Relaxed structures: MgHg4STe4

In MgHg4STe4, every Mg atom was replaced by Be or Cd. Each began in the structure of MgHg4STe4, and the atoms and the lattice relaxed within its symmetry.

MgHg4STe4 (Imm2), relaxed in SOGGA (VASP):
{"group": "Imm2", "cell": {"a": 4.515, "b": 4.516, "c": 31.029}, "sites": [["Hg", "2a", 0, 0, 0.088], ["Hg", "2a", 0, 0, 0.3009], ["Hg", "2a", 0, 0, 0.6942], ["Hg", "2a", 0, 0, 0.9074], ["Mg", "2a", 0, 0, 0.5118], ["S", "2b", 0, 0.5, 0.0458], ["Te", "2b", 0, 0.5, 0.2472], ["Te", "2b", 0, 0.5, 0.4601], ["Te", "2b", 0, 0.5, 0.6408], ["Te", "2b", 0, 0.5, 0.8538]]}

MgHg4STe4 (Imm2), relaxed in LDA (CP2K):
{"group": "Imm2", "cell": {"a": 4.497, "b": 4.505, "c": 31.09}, "sites": [["Hg", "2a", 0, 0, 0.093], ["Hg", "2a", 0, 0, 0.3058], ["Hg", "2a", 0, 0, 0.6992], ["Hg", "2a", 0, 0, 0.9118], ["Mg", "2a", 0, 0, 0.4886], ["S", "2b", 0, 0.5, 0.4533], ["Te", "2b", 0, 0.5, 0.0402], ["Te", "2b", 0, 0.5, 0.2528], ["Te", "2b", 0, 0.5, 0.6464], ["Te", "2b", 0, 0.5, 0.859]]}

BeHg4STe4 (Imm2), unstable to distortion according to a learned potential, relaxed in PBEsol (our DFT code):
{"group": "Imm2", "cell": {"a": 4.313, "b": 4.38, "c": 31.432}, "sites": [["Be", "2a", 0, 0, 0.5086], ["Hg", "2a", 0, 0, 0.0807], ["Hg", "2a", 0, 0, 0.3031], ["Hg", "2a", 0, 0, 0.6918], ["Hg", "2a", 0, 0, 0.9143], ["S", "2b", 0, 0.5, 0.0363], ["Te", "2b", 0, 0.5, 0.2482], ["Te", "2b", 0, 0.5, 0.4707], ["Te", "2b", 0, 0.5, 0.637], ["Te", "2b", 0, 0.5, 0.8594]]}

BeHg4STe4 (Imm2), unstable to distortion according to a learned potential, relaxed in SOGGA (VASP):
{"group": "Imm2", "cell": {"a": 4.301, "b": 4.371, "c": 31.236}, "sites": [["Be", "2b", 0, 0.5, 0.5089], ["Hg", "2b", 0, 0.5, 0.0804], ["Hg", "2b", 0, 0.5, 0.3031], ["Hg", "2b", 0, 0.5, 0.6916], ["Hg", "2b", 0, 0.5, 0.9144], ["S", "2a", 0, 0, 0.0361], ["Te", "2a", 0, 0, 0.2482], ["Te", "2a", 0, 0, 0.4709], ["Te", "2a", 0, 0, 0.6369], ["Te", "2a", 0, 0, 0.8596]]}

CdHg4STe4 (Imm2), relaxed in SOGGA (VASP):
{"group": "Imm2", "cell": {"a": 4.513, "b": 4.513, "c": 31.477}, "sites": [["Cd", "2b", 0, 0.5, 0.5097], ["Hg", "2b", 0, 0.5, 0.0905], ["Hg", "2b", 0, 0.5, 0.3002], ["Hg", "2b", 0, 0.5, 0.695], ["Hg", "2b", 0, 0.5, 0.9052], ["S", "2a", 0, 0, 0.0491], ["Te", "2a", 0, 0, 0.2475], ["Te", "2a", 0, 0, 0.4575], ["Te", "2a", 0, 0, 0.6426], ["Te", "2a", 0, 0, 0.8526]]}

CdHg4STe4 (Imm2), relaxed in LDA (CP2K):
{"group": "Imm2", "cell": {"a": 4.499, "b": 4.501, "c": 31.453}, "sites": [["Cd", "2a", 0, 0, 0.4904], ["Hg", "2a", 0, 0, 0.0946], ["Hg", "2a", 0, 0, 0.3051], ["Hg", "2a", 0, 0, 0.6998], ["Hg", "2a", 0, 0, 0.9097], ["S", "2b", 0, 0.5, 0.4507], ["Te", "2b", 0, 0.5, 0.0424], ["Te", "2b", 0, 0.5, 0.2525], ["Te", "2b", 0, 0.5, 0.6473], ["Te", "2b", 0, 0.5, 0.8575]]}

CdHg4STe4 (Imm2), held on the lattice of MgHg4STe4, relaxed in SOGGA (VASP):
{"group": "Imm2", "cell": {"a": 4.515, "b": 4.516, "c": 31.029}, "sites": [["Cd", "2a", 0, 0, 0.5099], ["Hg", "2a", 0, 0, 0.0903], ["Hg", "2a", 0, 0, 0.3002], ["Hg", "2a", 0, 0, 0.6949], ["Hg", "2a", 0, 0, 0.9054], ["S", "2b", 0, 0.5, 0.0491], ["Te", "2b", 0, 0.5, 0.2475], ["Te", "2b", 0, 0.5, 0.4577], ["Te", "2b", 0, 0.5, 0.6424], ["Te", "2b", 0, 0.5, 0.8527]]}
